Relaxed structures: HfPt2Cu

Films of HfPt2Cu were cut with (001) or (100) faces. Each has the bulk's composition, and bare surfaces. Indices refer to the conventional cell of the ordered crystal (Pmmn). The in-plane lattice was held at the bulk's, and all atoms relaxed.

HfPt2Cu (Pmmn), relaxed in PBEsol (VASP):
{"group": "Pmmn", "origin": 2, "cell": {"a": 4.542, "b": 5.54, "c": 4.824}, "sites": [["Cu", "2b", 0.25, 0.75, 0.1868], ["Hf", "2a", 0.25, 0.25, 0.1618], ["Pt", "4e", 0.25, 0.0009, 0.6781]]}

The (001) surface of HfPt2Cu (Pmmn), 9.6 Å film, relaxed in r2SCAN (VASP):
16
Lattice="4.5753 0 0 0 5.5819 0 0 0 20.93" pbc="T T F"
Pt 2.288 1.426 6.565
Pt 2.288 4.156 6.565
Cu 0 2.791 7.007
Hf 0 0 7.286
Hf 2.288 2.791 8.823
Cu 2.288 0 8.978
Pt 0 1.39 9.583
Pt 0 4.192 9.583
Pt 2.288 1.401 11.347
Pt 2.288 4.181 11.347
Cu 0 2.791 11.952
Hf 0 0 12.107
Hf 2.288 2.791 13.645
Cu 2.288 0 13.923
Pt 0 1.365 14.365
Pt 0 4.217 14.365

The (001) surface of HfPt2Cu (Pmmn), 9.6 Å film, relaxed in PBEsol (VASP):
16
Lattice="4.5418 0 0 0 5.5402 0 0 0 20.93" pbc="T T F"
Pt 2.271 1.414 6.573
Pt 2.271 4.126 6.573
Cu 0 2.77 7.036
Hf 0 0 7.294
Hf 2.271 2.77 8.825
Cu 2.271 0 8.977
Pt 0 1.377 9.597
Pt 0 4.163 9.597
Pt 2.271 1.393 11.333
Pt 2.271 4.147 11.333
Cu 0 2.77 11.953
Hf 0 0 12.105
Hf 2.271 2.77 13.637
Cu 2.271 0 13.894
Pt 0 1.356 14.357
Pt 0 4.184 14.357

The (100) surface of HfPt2Cu (Pmmn), 9.1 Å film, relaxed in r2SCAN (VASP):
16
Lattice="5.5819 0 0 0 4.8407 0 0 0 19.8127" pbc="T T F"
Pt 1.369 3.63 6.172
Pt 4.213 3.63 6.172
Cu 0 1.21 6.567
Hf 2.791 1.21 6.766
Hf 0 3.63 8.397
Cu 2.791 3.63 8.451
Pt 1.38 1.21 9.004
Pt 4.202 1.21 9.004
Pt 1.411 3.63 10.808
Pt 4.171 3.63 10.808
Cu 0 1.21 11.362
Hf 2.791 1.21 11.415
Hf 0 3.63 13.047
Cu 2.791 3.63 13.246
Pt 1.422 1.21 13.641
Pt 4.16 1.21 13.641

The (100) surface of HfPt2Cu (Pmmn), 9.1 Å film, relaxed in PBEsol (VASP):
16
Lattice="5.5402 0 0 0 4.8242 0 0 0 19.8127" pbc="T T F"
Pt 1.361 3.618 6.186
Pt 4.179 3.618 6.186
Cu 0 1.206 6.598
Hf 2.77 1.206 6.771
Hf 0 3.618 8.405
Cu 2.77 3.618 8.455
Pt 1.371 1.206 9.013
Pt 4.169 1.206 9.013
Pt 1.399 3.618 10.8
Pt 4.141 3.618 10.8
Cu 0 1.206 11.358
Hf 2.77 1.206 11.408
Hf 0 3.618 13.041
Cu 2.77 3.618 13.215
Pt 1.409 1.206 13.627
Pt 4.131 1.206 13.627
